Computed properties of Ba2Pt3 (P-3m1)

This crystal was derived from Sr2Ni3 (P-3m1) by replacing Sr by Ba, then replacing Ni by Pt.

Method
We optimised the atoms and lattice with plane-wave r2SCAN in our DFT code, keeping the symmetry. For comparison we relaxed it with the hybrid HSE06 (our DFT code), PBEsol (our DFT code) and the machine-learned potential PET-OMat-S.

Computing times, on virtual CPUs of a shared AMD EPYC server
Method | k-points | One run
r2SCAN (our DFT code) | 10×10×4 | 42 s on 1 CPU
r2SCAN (VASP) | 10×10×4 | not given
PBEsol (our DFT code) | 10×10×4 | 39 s on 1 CPU
LAK (VASP) | 10×10×4 | not given
rMS-RPBEl (VASP) | 10×10×4 | not given
HISS (our DFT code) | 8×8×3 | 36 s on 4 CPUs
HSE06 (our DFT code) | 8×8×3 | 31 s on 4 CPUs
PET-OMat-S | n/a | under 1 s on 1 CPU
One run is the wall time to compute the 5-atom cell from scratch, at fixed geometry with those k-points, plus any analysis of its bands, orbitals and charges, which differs between methods.

HSE06 tends to make a metal's bands too wide and its moments too large, so a GGA is often nearer to measurement. The density of states is a broadened average over interpolated bands, and can be 20% or more from the value at the Fermi level itself.

Structure
Trigonal, P-3m1 (No. 164), with a = 4.602 Å, c = 9.413 Å
Pt 1a (0, 0, 0), 2d (2/3, 1/3, 0.041)
Ba 2d (1/3, 2/3, 0.265)

Properties
Formation energy (eV/atom): r2SCAN gives −0.648, HSE06 gives −0.678, PBEsol gives −0.540, PET-OMat-S gives −0.527
Volume per atom (Å³): r2SCAN gives 34.53, HSE06 gives 34.34, PBEsol gives 33.13, PET-OMat-S gives 35.99
Bulk modulus (GPa): HSE06 gives 33, PBEsol gives 32
Density of states within 0.4 eV of E_F (states/eV per atom): r2SCAN gives 0.66, HSE06 gives 0.54, PBEsol gives 0.71
Shear modulus (GPa): HSE06 gives 16, PBEsol gives 15

It has no band gap in r2SCAN. It has none in HISS or HSE06 either.

Stability
At 0 K, r2SCAN finds no imaginary vibration at the zone centre, though PET-OMat-S finds a vibration that is very soft or unstable.